Relaxed structures: MnFe8Pd3

In MnFe8Pd3, a fraction x of the Mn atoms was replaced by V. Every composition used one cell of 24 atoms with 2 of these sites, and the atoms and the lattice relaxed.

MnFe8Pd3 (Pmmm), spin-polarized, relaxed in PBEsol:
{"group": "Pmmm", "cell": {"a": 3.986, "b": 4.01, "c": 9.408}, "sites": [["Fe", "1f", 0.5, 0.5, 0], ["Fe", "1g", 0, 0.5, 0.5], ["Fe", "2r", 0, 0.5, 0.1651], ["Fe", "2s", 0.5, 0, 0.1659], ["Fe", "2t", 0.5, 0.5, 0.326], ["Mn", "1d", 0.5, 0, 0.5], ["Pd", "1a", 0, 0, 0], ["Pd", "2q", 0, 0, 0.3319]]}

VFe8Pd3 (Pmmm), spin-polarized, relaxed in PBEsol (doubtful):
{"group": "Pmmm", "cell": {"a": 3.657, "b": 3.677, "c": 10.969}, "sites": [["Fe", "1d", 0.5, 0, 0.5], ["Fe", "1f", 0.5, 0.5, 0], ["Fe", "2r", 0, 0.5, 0.166], ["Fe", "2s", 0.5, 0, 0.1676], ["Fe", "2t", 0.5, 0.5, 0.335], ["Pd", "1a", 0, 0, 0], ["Pd", "2q", 0, 0, 0.3329], ["V", "1g", 0, 0.5, 0.5]]}
